Relaxed structures: BaCo2Sb2

In BaCo2Sb2, a fraction x of the Co atoms was replaced by Mn. Every composition used one cell of 10 atoms with 4 of these sites, and the atoms and the lattice relaxed.

BaCo2Sb2 (Fmmm), spin-polarized, relaxed in PBEsol (Quantum ESPRESSO):
{"group": "Fmmm", "cell": {"a": 6.201, "b": 6.202, "c": 11.44}, "sites": [["Ba", "4a", 0, 0, 0], ["Co", "8f", 0.25, 0.25, 0.25], ["Sb", "8i", 0, 0, 0.3538]]}

BaCo2Sb2 (Fmmm), spin-polarized, relaxed in LDA (our DFT code) (doubtful):
{"group": "Fmmm", "cell": {"a": 6.02, "b": 6.023, "c": 11.849}, "sites": [["Ba", "4a", 0, 0, 0], ["Co", "8f", 0.25, 0.25, 0.25], ["Sb", "8i", 0, 0, 0.3528]]}

Ba2MnCo3Sb4 (C222), spin-polarized, relaxed in r2SCAN (VASP) (doubtful):
{"group": "C222", "cell": {"a": 6.326, "b": 12.384, "c": 6.324}, "sites": [["Ba", "4k", 0.25, 0.25, 0.7522], ["Co", "2a", 0, 0, 0], ["Co", "2b", 0, 0.5, 0], ["Co", "2c", 0, 0.5, 0.5], ["Mn", "2d", 0, 0, 0.5], ["Sb", "8l", 0.2388, 0.3931, 0.2396]]}

BaMn2Sb2 (Fmmm), spin-polarized, relaxed in PBEsol (Quantum ESPRESSO) (doubtful):
{"group": "Fmmm", "cell": {"a": 6.3, "b": 6.304, "c": 12.626}, "sites": [["Ba", "4a", 0, 0, 0], ["Mn", "8f", 0.25, 0.25, 0.25], ["Sb", "8i", 0, 0, 0.3652]]}

BaMn2Sb2 (Fmmm), spin-polarized, relaxed in r2SCAN (VASP) (doubtful):
{"group": "Fmmm", "cell": {"a": 6.368, "b": 6.371, "c": 14.191}, "sites": [["Ba", "4a", 0, 0, 0], ["Mn", "8f", 0.25, 0.25, 0.25], ["Sb", "8i", 0, 0, 0.3668]]}
